NbCo2Cu (P3m1)

NbCo2Cu was derived from TiCo2Cu (P3m1; itself made from Ti by substitution) by replacing Ti by Nb.

Structure relaxed by PBEsol in the program VASP. Relaxed separately: the machine-learned potential MACE-MPA-0.

Computing times, on virtual CPUs of a shared Intel Xeon (Granite Rapids) server
Method | k-points | One run
PBEsol (VASP) | 17×17×5 | 2.4 min on 2 CPUs
MACE-MPA-0 | n/a | under 1 s on 1 CPU
One run is the wall time to compute the 4-atom cell from scratch, at fixed geometry with those k-points, plus any analysis of its bands, orbitals and charges, which differs between methods.

The density of states is a broadened average over interpolated bands, and can be 20% or more from the value at the Fermi level itself. The Fermi velocity is from interpolated bands, which at times puts it 10 to 20% too low. Bulk NbCo2Cu was computed with parallel spins. At its relaxed geometry under PBEsol, one antiparallel start ends about 150 meV per magnetic atom higher, and no other order was tried.

The crystal is trigonal, P3m1 (No. 156), with a = 2.620 Å, c = 8.470 Å. Its sites are Nb 1b (1/3, 2/3, 0.119); Co 1b (1/3, 2/3, 0.634), 1c (2/3, 1/3, 0.852); Cu 1c (2/3, 1/3, 0.396).

At 0 K, MACE-MPA-0 finds no imaginary vibration in a supercell of 64 atoms. In PBEsol it is unstable against its elements.

Property | Method and value
Formation energy (eV/atom) | PBEsol gives 0.228, MACE-MPA-0 gives 0.215
Spin moment per atom (μB) | PBEsol gives 0.74
Volume per atom (Å³) | PBEsol gives 12.59, MACE-MPA-0 gives 13.33
Bulk modulus (GPa) | MACE-MPA-0 gives 141
Density of states at E_F (states/eV per atom) | PBEsol gives 0.92
Mean Fermi velocity (10⁵ m/s) | PBEsol gives 3.1

It has no band gap in PBEsol, and the states at the Fermi level are mainly Co d.